Computed properties of Hf2VS3Se3 (R3)

Hf2VS3Se3 was modelled from Zr2TiS3Se3 (R3; itself made from ZrSSe by substitution) by replacing Zr by Hf, then replacing Ti by V.

Structure relaxed by r2SCAN+rVV10 in our DFT code. Also run on that structure: TPSS (VASP). Relaxed separately: rVV10 (our DFT code).

Computing times, on virtual CPUs of a shared AMD EPYC server
Method | k-points | One run
r2SCAN+rVV10 (our DFT code) | 6×6×6 | 1.9 min on 2 CPUs
rVV10 (our DFT code) | 6×6×6 | 2.1 min on 1 CPU
r2SCAN+rVV10+SOC (VASP) | 6×6×6 | not given
TPSS (VASP) | 6×6×6 | not given
HSE06 (our DFT code) | 6×6×6 | 2.6 min on 16 CPUs
PBEsol+DMFT (w2dynamics) | 6×6×6 | not given
One run is the wall time to compute the 9-atom cell from scratch, at fixed geometry with those k-points, plus any analysis of its bands, orbitals and charges, which differs between methods. DMFT's k-points and times are for primitive cells, which can have fewer atoms, and one run covers its bands and all the iterations of its loop.

r2SCAN+rVV10 tends to overstate a metal's moments. The formation energy's elemental references include the S8 molecule. The density of states is a broadened average over interpolated bands, and can be 20% or more from the value at the Fermi level itself. Bulk Hf2VS3Se3 was computed with parallel spins. At its relaxed geometry under rVV10, the lower of two antiparallel starts ends within 15 meV per magnetic atom, so the true order is left open.

The crystal is trigonal (R3). Its primitive cell in fractional coordinates:
a, b, c = 7, 7, 7 Å; α, β, γ = 52.68°, 52.68°, 52.68°
S 0.0938 0.4142 0.7331
S 0.7331 0.0938 0.4142
S 0.4142 0.7331 0.0938
V 0.3367 0.3367 0.3367
Se 0.5712 0.2477 0.9258
Se 0.2477 0.9258 0.5712
Se 0.9258 0.5712 0.2477
Hf 0.0056 0.0056 0.0056
Hf 0.6718 0.6718 0.6718

At 0 K, r2SCAN+rVV10 finds no imaginary vibration at the zone centre.

Property | r2SCAN+rVV10 | rVV10 | TPSS
Formation energy (eV/atom) | −1.422 | −1.215 | n/a
Spin moment per atom (μB) | 0.12 | 0.12 | 0.12
Volume per atom (Å³) | 22.32 | 22.65 | n/a
Density of states at E_F (states/eV per atom) | 0.32 | 0.52 | 0.40
Highest phonon at Γ (cm⁻¹) | 319 | 306 | n/a

It has no band gap in r2SCAN+rVV10, and the states at the Fermi level are mainly V d and Se p. It has none in HSE06 either. Dynamical mean-field theory (PBEsol+DMFT in w2dynamics; U = 4.9 eV and J = 0.64 eV on V d; a static U of 3 eV on S p and 3 eV on Se p) describes the paramagnet at 600 K. Such results depend on U and J, and some true Mott insulators stay metals. The paramagnet is a metal whose quasiparticles are damped, so its mass enhancement is rough. It has a mass enhancement of 2.1 and unscreened d moments of up to 1.3 μB.